Hf2Mo2CrC5 (R3m)

This crystal was built from Ti2Mo2CrC5 (R3m; itself made from Ta4WC5 by substitution) by replacing Ti by Hf.

Method
We optimised the atoms and lattice with plane-wave PBEsol, keeping the symmetry. We then ran the hybrid HSE06 on the result. For comparison we relaxed it with the machine-learned potential PET-OMat-S.

Computing times, on virtual CPUs of a shared AMD EPYC server
Method | k-points | One run
PBEsol | 11×11×11 | 2.7 min on 2 CPUs
r2SCAN | 11×11×11 | 2.3 min on 2 CPUs
HISS | 10×10×10 | 4.2 min on 16 CPUs
HSE06 | 10×10×10 | 2.2 min on 16 CPUs
PET-OMat-S | n/a | under 1 s on 1 CPU
PBEsol+DMFT (w2dynamics) | 12×12×12 | not given
One run is the wall time to compute the 10-atom cell from scratch, at fixed geometry with those k-points, plus any analysis of its bands, orbitals and charges, which differs between methods. DMFT's k-points and times are for primitive cells, which can have fewer atoms, and one run covers its bands and all the iterations of its loop.

The formation energy's elemental references include diamond-cubic C. HSE06 tends to make a metal's bands too wide and its moments too large, so a GGA is often nearer to measurement. Bulk Hf2Mo2CrC5 was computed with parallel spins. At its relaxed geometry under PBEsol, the lower of two antiparallel starts ends within 15 meV per magnetic atom, so the true order is left open.

Structure
{"space_group": "R3m (No. 160, hexagonal axes)", "abc_angstrom": [3.122, 3.122, 37.5], "angles": [90, 90, 120], "sites": [["C", "3a", 0, 0, 0.4046], ["C", "3a", 0, 0, 0.9989], ["C", "3a", 0, 0, 0.5995], ["C", "3a", 0, 0, 0.8036], ["C", "3a", 0, 0, 0.1942], ["Hf", "3a", 0, 0, 0.8963], ["Hf", "3a", 0, 0, 0.7015], ["Cr", "3a", 0, 0, 0.4975], ["Mo", "3a", 0, 0, 0.2994], ["Mo", "3a", 0, 0, 0.1045]]}

Properties
Property | PBEsol | HSE06 | PET-OMat-S
Formation energy (eV/atom) | −0.365 | n/a | −0.348
Spin moment per atom (μB) | 0.18 | 0.20 | n/a
Volume per atom (Å³) | 10.55 | n/a | 10.80
Bulk modulus (GPa) | n/a | n/a | 273

It has no band gap in PBEsol, and the states at the Fermi level are mainly Mo d and Cr d. It has none in HISS or HSE06 either. Dynamical mean-field theory (PBEsol+DMFT in w2dynamics; U = 4.5 eV and J = 0.7 eV on Cr d; U = 3.2 eV and J = 0.53 eV on Mo d) describes the paramagnet at 600 K. Such results depend on U and J. The paramagnet is a metal whose quasiparticles are damped, so its mass enhancement is rough. It has a mass enhancement of 2.1 and unscreened d moments of up to 1.3 μB.

Stability
At 0 K, PET-OMat-S finds it unstable, with imaginary vibration in a supercell of 40 atoms (down to 90i cm⁻¹).